Trigonal MgZn2Si3N6 from first principles

This crystal was built from ZnSiN2 (P3m1; itself made from BN by substitution) by replacing 33.3% of the Zn by Mg in an ordered pattern.

How was it computed?
Our DFT code relaxed the cell in PBE, with our DFT code's soft PAW datasets, plane waves to 420 eV, Gaussian smearing of 0.02 eV. That geometry also served for the hybrid HSE06+D3(BJ) (VASP). A copy was also relaxed with the machine-learned potential PET-OMAD-S.

Computing times, on virtual CPUs of a shared Intel Xeon (Granite Rapids) server
Method | k-points | One run
PBE (our DFT code) | 5×6×6 | 52 s on 1 CPU
r2SCAN+D3(BJ)-ATM (our DFT code) | 5×6×6 | 56 s on 1 CPU
HSE06+D3(BJ) (VASP) | 3×3×3 | not given
PET-OMAD-S | n/a | under 1 s on 1 CPU
One run is the wall time to compute the 12-atom cell from scratch, at fixed geometry with those k-points, plus any analysis of its bands, orbitals and charges, which differs between methods.

Where are the atoms?
The crystal is trigonal (P31m). Its primitive cell in extended XYZ format, in Å:
12
Lattice="0 0 5.2929 0 5.3274 0 -4.6137 -2.6637 0" pbc="T T T"
N -0.01 -0.006 3.514
N -3.076 0.012 3.514
N -1.528 2.658 3.514
N -3.076 -1.776 0.534
N -1.538 0.888 0.545
N 0 3.552 0.545
Si -0.004 -0.002 5.167
Si -3.076 0.004 5.167
Si -1.534 2.662 5.167
Mg -3.076 -1.776 2.688
Zn -1.538 0.888 2.687
Zn 0 3.552 2.687

What is known of its stability?
At 0 K, PBE finds no imaginary vibration at the zone centre. Its PBE energy of mixing from ZnSiN2 and MgSiN2 in the P3m1 structure is −8 meV/atom.

What does the calculation predict?
Band gap (eV): PBE gives 0.93, HSE06+D3(BJ) gives 2.18
Formation energy (eV/atom): PBE gives −0.560, PET-OMAD-S gives −0.745
Volume per atom (Å³): PBE gives 10.84, PET-OMAD-S gives 10.57
Bulk modulus (GPa): PBE gives 159, PET-OMAD-S gives 173
Harmonic-mean electron mass (m_e): PBE gives 0.250

In PBE the gap is direct in this ordered cell; the valence edge is mainly N p; the conduction edge is mainly N s and Si s.